ZnGa4 (P4/nbm)

ZnGa4 was modelled from InGa4 (P4/nbm; itself made from PtPb4 by substitution) by replacing In by Zn.

Method
PBEsol: plane-wave DFT (Quantum ESPRESSO), gave the structure

Computing times, on virtual CPUs of a shared server
Method | k-points | One run
PBEsol (Quantum ESPRESSO) | 6×6×5 | 2.7 min on 8 CPUs
One run is the wall time to compute the 10-atom cell from scratch, at fixed geometry with those k-points, plus any analysis of its bands, orbitals and charges, which differs between methods.

The density of states is a broadened average over interpolated bands, and can be 20% or more from the value at the Fermi level itself.

Structure
The crystal is tetragonal (P4/nbm). Its primitive cell in POSCAR format:
ZnGa4
1.0
5.5173 0 0
0 5.5173 0
0 0 5.7871
Ga Zn
8 2
Direct
0.6831 0.8169 0.2881
0.8169 0.3169 0.2881
0.1831 0.3169 0.7119
0.8169 0.6831 0.7119
0.6831 0.1831 0.7119
0.3169 0.8169 0.7119
0.3169 0.1831 0.2881
0.1831 0.6831 0.2881
0.5 0.5 0
0 0 0

Properties
Property | PBEsol
Formation energy (eV/atom) | 0.038
Volume per atom (Å³) | 17.62
Density of states at E_F (states/eV per atom) | 0.35

It has no band gap in PBEsol, and the states at the Fermi level are mainly Ga p and Ga s. The machine-learned potential MACE-MPA-0 has no result, as it relaxes the crystal to another structure.

Stability
At 0 K, local-orbital AM05 in the program SIESTA finds no imaginary vibration at the zone centre. In PBEsol it is unstable against its elements.